Relaxed structures: Ga3AlP2As2

Biaxial strain was applied to Ga3AlP2As2 in the (001) plane. Positive strain is tensile. Indices refer to the conventional cell of the ordered crystal (Pm). The atoms and the rest of the lattice relaxed, so that the only stress is the imposed one.

Ga3AlP2As2 (Pm), relaxed in PBE (VASP):
{"group": "Pm", "cell": {"a": 5.613, "b": 3.976, "c": 7.96, "beta": 90.02}, "sites": [["Al", "1b", 0.4915, 0.5, 0.2425], ["As", "1a", 0.749, 0, 0.2462], ["As", "1b", 0.2511, 0.5, 0.5031], ["Ga", "1a", 0.0084, 0, 0.993], ["Ga", "1a", 0.9912, 0, 0.5076], ["Ga", "1b", 0.5083, 0.5, 0.757], ["P", "1a", 0.75, 0, 0.7542], ["P", "1b", 0.2505, 0.5, 0.9963]]}

Ga3AlP2As2 (Pm), -1.6% biaxial strain in the (001) plane, relaxed in PBE (VASP):
{"group": "Pm", "cell": {"a": 5.524, "b": 3.913, "c": 8.032, "beta": 90.03}, "sites": [["Al", "1b", 0.4894, 0.5, 0.2425], ["As", "1a", 0.7513, 0, 0.2463], ["As", "1b", 0.2533, 0.5, 0.5033], ["Ga", "1a", 0.0067, 0, 0.9929], ["Ga", "1a", 0.9893, 0, 0.5076], ["Ga", "1b", 0.5067, 0.5, 0.7571], ["P", "1a", 0.7513, 0, 0.7541], ["P", "1b", 0.252, 0.5, 0.9962]]}

Ga3AlP2As2 (Pm), -0.8% biaxial strain in the (001) plane, relaxed in PBE (VASP):
{"group": "Pm", "cell": {"a": 5.568, "b": 3.944, "c": 7.995, "beta": 90.03}, "sites": [["Al", "1b", 0.4905, 0.5, 0.2425], ["As", "1a", 0.7501, 0, 0.2463], ["As", "1b", 0.2522, 0.5, 0.5032], ["Ga", "1a", 0.0076, 0, 0.993], ["Ga", "1a", 0.9903, 0, 0.5076], ["Ga", "1b", 0.5076, 0.5, 0.7571], ["P", "1a", 0.7506, 0, 0.7542], ["P", "1b", 0.2512, 0.5, 0.9962]]}

Ga3AlP2As2 (Pm), +0.8% biaxial strain in the (001) plane, relaxed in PBE (VASP):
{"group": "Pm", "cell": {"a": 5.658, "b": 4.008, "c": 7.928, "beta": 90.03}, "sites": [["Al", "1b", 0.4924, 0.5, 0.2425], ["As", "1a", 0.7481, 0, 0.2462], ["As", "1b", 0.2502, 0.5, 0.5031], ["Ga", "1a", 0.0091, 0, 0.9931], ["Ga", "1a", 0.992, 0, 0.5075], ["Ga", "1b", 0.5089, 0.5, 0.757], ["P", "1a", 0.7495, 0, 0.7543], ["P", "1b", 0.2499, 0.5, 0.9964]]}

Ga3AlP2As2 (Pm), +1.6% biaxial strain in the (001) plane, relaxed in PBE (VASP):
{"group": "Pm", "cell": {"a": 5.703, "b": 4.04, "c": 7.9, "beta": 90.03}, "sites": [["Al", "1b", 0.4932, 0.5, 0.2425], ["As", "1a", 0.7472, 0, 0.2462], ["As", "1b", 0.2493, 0.5, 0.503], ["Ga", "1a", 0.0096, 0, 0.9932], ["Ga", "1a", 0.9927, 0, 0.5075], ["Ga", "1b", 0.5095, 0.5, 0.757], ["P", "1a", 0.7491, 0, 0.7543], ["P", "1b", 0.2494, 0.5, 0.9965]]}

Ga3AlP2As2 (Pm), +1.6% biaxial strain in the (001) plane, other dimensions held, relaxed in PBE (VASP):
{"group": "Pm", "cell": {"a": 5.703, "b": 4.04, "c": 7.96, "beta": 90.03}, "sites": [["Al", "1b", 0.4927, 0.5, 0.2424], ["As", "1a", 0.7476, 0, 0.2462], ["As", "1b", 0.2499, 0.5, 0.5029], ["Ga", "1a", 0.0091, 0, 0.9932], ["Ga", "1a", 0.9923, 0, 0.5075], ["Ga", "1b", 0.509, 0.5, 0.757], ["P", "1a", 0.7495, 0, 0.7542], ["P", "1b", 0.2499, 0.5, 0.9965]]}
